Na2CdZnF6 (Fm-3m)

Na2CdZnF6 was modelled from Rb2CdZnF6 (Fm-3m) by replacing Rb by Cs, then replacing Cs by Na.

How was it computed?
Structure relaxed by HSE06 in our DFT code. Also run on that structure: G0W0@PBE (VASP). Relaxed separately: r2SCAN (our DFT code).

Computing times, on virtual CPUs of a shared AMD EPYC server
Method | k-points | One run
HSE06 (our DFT code) | 5×5×5 | 32 s on 2 CPUs
r2SCAN (our DFT code) | 5×5×5 | 20 s on 1 CPU
HLE17 (VASP) | 5×5×5 | not given
MS2 (GPAW) | 5×5×5 | not given
DD-RSH-CAM (our DFT code) | 3×3×3 | 35 s on 1 CPU
G0W0@PBE (VASP) | 3×3×3 | not given
evGW0@r2SCAN (VASP) | 3×3×3 | not given
G0W0+BSE (VASP) | 4×4×4 | not given
One run is the wall time to compute the 10-atom cell from scratch, at fixed geometry with those k-points, plus any analysis of its bands, orbitals and charges, which differs between methods. One run of DD-RSH-CAM (our DFT code) leaves out the run for its permittivity. The time of a method with +BSE in its name includes its semilocal bands and screening, but not the run whose gap it borrows.

A machine-learned potential finds that this structure, once disturbed, distorts and gains at least 113 meV per atom. The G0W0@PBE gap is rough, as its basis and k-mesh aren't fully converged.

What does the calculation predict?
Property | Method and value
Band gap (eV) | HSE06 gives 4.95, G0W0@PBE gives 6.03, r2SCAN gives 3.44
Formation energy (eV/atom) | HSE06 gives −2.472, r2SCAN gives −2.582
Volume per atom (Å³) | HSE06 gives 14.71, r2SCAN gives 14.46
Harmonic-mean electron mass (m_e) | r2SCAN gives 0.491
Highest TO phonon at Γ (cm⁻¹) | HSE06 gives 554, r2SCAN gives 564

In HSE06 the gap is direct. The self-consistent evGW0@r2SCAN in the program VASP gives a band gap of 7.04 eV. The hybrid DD-RSH-CAM in our DFT code disagrees on the band gap, giving 9.47 eV. Excitons were added by the Bethe-Salpeter equation (G0W0+BSE, in VASP), on PBEsol bands moved rigidly to the gap of G0W0@PBE. The equation's k-mesh and limited bands can put its refractive index 5% off, or 10% near the absorption edge. Too narrow a borrowed gap puts the excitons too low by as much, and an index too high. In G0W0+BSE, the mean refractive index at 589 nm is 1.48.

What is known of its stability?
At 0 K, HSE06 finds it unstable, with imaginary vibration at the zone centre (down to 137i cm⁻¹).

Where are the atoms?
{"space_group": "Fm-3m (No. 225)", "abc_angstrom": [8.379, 8.379, 8.379], "angles": [90, 90, 90], "sites": [["F", "24e", 0, 0, 0.2605], ["Zn", "4b", 0, 0, 0.5], ["Na", "8c", 0.25, 0.25, 0.25], ["Cd", "4a", 0, 0, 0]]}

Zn has 6 F at 2.01 Å; Cd has 6 F at 2.18 Å.